Relaxed structures: VC

The amount of Ti in VC was varied, by putting it in place of one V atom in cells of 32, 16 and 8 atoms. In each cell the atoms and the lattice relaxed.

Ti substituting for V in VC (Fm-3m), 6.25% Ti, relaxed in LDA (Quantum ESPRESSO):
{"group": "Im-3m", "cell": {"a": 8.196}, "sites": [["C", "8c", 0.25, 0.25, 0.25], ["C", "12d", 0, 0.25, 0.5], ["C", "12e", 0, 0, 0.2528], ["Ti", "2a", 0, 0, 0], ["V", "6b", 0, 0, 0.5], ["V", "24h", 0, 0.2505, 0.2505]]}

Ti substituting for V in VC (Fm-3m), 12.5% Ti, relaxed in LDA (Quantum ESPRESSO):
{"group": "Fm-3m", "cell": {"a": 8.217}, "sites": [["C", "8c", 0.25, 0.25, 0.25], ["C", "24e", 0, 0, 0.253], ["Ti", "4a", 0, 0, 0], ["V", "4b", 0, 0, 0.5], ["V", "24d", 0, 0.25, 0.25]]}

Ti substituting for V in VC (Fm-3m), 25% Ti, relaxed in LDA (Quantum ESPRESSO):
{"group": "Pm-3m", "cell": {"a": 4.129}, "sites": [["C", "1b", 0.5, 0.5, 0.5], ["C", "3d", 0, 0, 0.5], ["Ti", "1a", 0, 0, 0], ["V", "3c", 0, 0.5, 0.5]]}
